Relaxed structures: Ru3Al2Si

In Ru3Al2Si, a fraction x of the Si atoms was replaced by Ge. Every composition used one cell of 12 atoms with 2 of these sites, and the atoms and the lattice relaxed.

Ru3Al2Si (P2/m), relaxed in r2SCAN (VASP):
{"group": "P2/m", "cell": {"a": 4.188, "b": 2.951, "c": 6.6, "beta": 108.48}, "sites": [["Al", "2n", 0.1699, 0.5, 0.3398], ["Ru", "1a", 0, 0, 0], ["Ru", "2m", 0.34, 0, 0.68], ["Si", "1e", 0.5, 0.5, 0]]}

Ru3Al2Si (P2/m), relaxed in PBEsol (VASP):
{"group": "P2/m", "cell": {"a": 4.18, "b": 2.943, "c": 6.59, "beta": 108.47}, "sites": [["Al", "2n", 0.1701, 0.5, 0.3403], ["Ru", "1a", 0, 0, 0], ["Ru", "2m", 0.3403, 0, 0.6805], ["Si", "1e", 0.5, 0.5, 0]]}

Ru6Al4SiGe (C2/m), relaxed in PBEsol (VASP):
{"group": "C2/m", "cell": {"a": 8.392, "b": 5.923, "c": 6.621, "beta": 108.46}, "sites": [["Al", "4i", 0.1647, 0, 0.6586], ["Al", "4i", 0.1648, 0.5, 0.6592], ["Ge", "2a", 0, 0, 0], ["Ru", "4e", 0.25, 0.25, 0], ["Ru", "8j", 0.0805, 0.2523, 0.3221], ["Si", "2b", 0, 0.5, 0]]}

Ru3Al2Ge (P2/m), relaxed in r2SCAN (VASP):
{"group": "P2/m", "cell": {"a": 4.22, "b": 2.987, "c": 6.669, "beta": 108.42}, "sites": [["Al", "2n", 0.1709, 0.5, 0.3421], ["Ge", "1e", 0.5, 0.5, 0], ["Ru", "1a", 0, 0, 0], ["Ru", "2m", 0.3376, 0, 0.6749]]}

Ru3Al2Ge (started in P2/m), relaxed in PBEsol (VASP):
{"group": "Cmmm", "cell": {"a": 4.211, "b": 12.629, "c": 2.978}, "sites": [["Al", "4j", 0, 0.171, 0.5], ["Ge", "2c", 0, 0.5, 0.5], ["Ru", "2a", 0, 0, 0], ["Ru", "4i", 0, 0.3376, 0]]}
